Orthorhombic Sm2Co2In from first principles

The starting structure is that of Nd2Ni2In (Pbam), with Nd replaced by Sm, and Ni replaced by Co.

Method
VASP relaxed the atoms and the lattice in PBE, with PBE PAW potentials (Co, In_d, Sm_3), a 520 eV cutoff, Gaussian smearing of 0.1 eV and 7×4×2 k-points along the computed cell's own vectors. The spins are collinear and spin–orbit coupling is left out, so no moment has an orbital part. An atom's moment is the part within a sphere round it, so the atoms' moments needn't add up to the cell's. In a test, such moments on V to Ni lay typically 0.2 to 0.4 μB from measured ordered moments. In a test, a search of spin orders like the one below ended with antiparallel spins for three in four known antiferromagnets, and with parallel ones for seven in eight ferromagnets.

Computing times, on virtual CPUs of a shared Intel Xeon server
Method | k-points | Work | Runs | Total CPU time
PBE (VASP) | 7×4×2 | 1 cell of 20 atoms, relaxed | 10 | 12 h
A total includes any relaxation, mostly from another method's geometry, and further runs for band edges, spin states, other properties or references, whose cells and meshes can differ.

The relaxed crystal lies within 0.1 Å of the higher symmetry P4/mbm. In a test of crystals so near a higher symmetry, about one in twenty had stopped over 1 meV per atom short of its minimum. The 4f electrons of Sm are frozen in the core, as in Sm³⁺, so no computed moment includes theirs. By Hund's rules the free ion has 0.71 μB, from spin and orbit together, and a crystal's field can lower that. The PBE formation energy is against the pure elements, each relaxed by the same method, and has no fitted corrections. In a test on known compounds, such values lay typically 0.05 eV per atom from measured enthalpies, and over 0.18 in one case of ten. It doesn't show whether the crystal is stable against other compounds.

Structure
The crystal is orthorhombic (Pbam). Its 20-atom cell in POSCAR format:
Sm2Co2In
1.0
0 0 4.0208
7.214 0 0
0 14.5155 0
Co In Sm
8 4 8
Direct
0 0.6122 0.446
0 0.3878 0.054
0 0.1122 0.304
0 0.8878 0.196
0 0.6122 0.946
0 0.3878 0.554
0 0.1122 0.804
0 0.8878 0.696
0 0.5 0.25
0 0 0
0 0.5 0.75
0 0 0.5
0.5 0.1801 0.1595
0.5 0.8199 0.3405
0.5 0.6801 0.0905
0.5 0.3199 0.4095
0.5 0.1801 0.6595
0.5 0.8199 0.8405
0.5 0.6801 0.5905
0.5 0.3199 0.9095

Spin moments in μB, without the 4f electrons of Sm, in the same order of atoms:
PBE: 0.81 −0.79 0.81 0.79 −0.81 0.79 −0.81 −0.79 −0.01 0.01 0.01 −0.01 −0.02 −0.10 0.02 −0.10 0.02 0.10 −0.02 0.10

Results
Net spin moment of the 20-atom cell, without the 4f electrons of Sm: PBE gives 0.00 μB
Formation energy: PBE gives −0.233 eV/atom
Volume: PBE gives 21.05 Å³ per atom

In PBE the state given has antiparallel spins that cancel, and no gap or one of under 0.1 eV. Its spins started with sizes of 2.5 μB on Co. The cell was doubled to hold this order. The crystal was first relaxed from a start with parallel spins, and two other patterns of signs were then tried at that geometry. The lower lay 1 meV per atom of Co below the first state, so it was relaxed in its turn and is the one given. The first had parallel spins, with a net moment of 3.73 μB for this cell. So small a difference leaves the true order open. The relaxation kept the symmetry of the atoms and their starting spins. Any distortions of under 0.02 Å were then averaged out.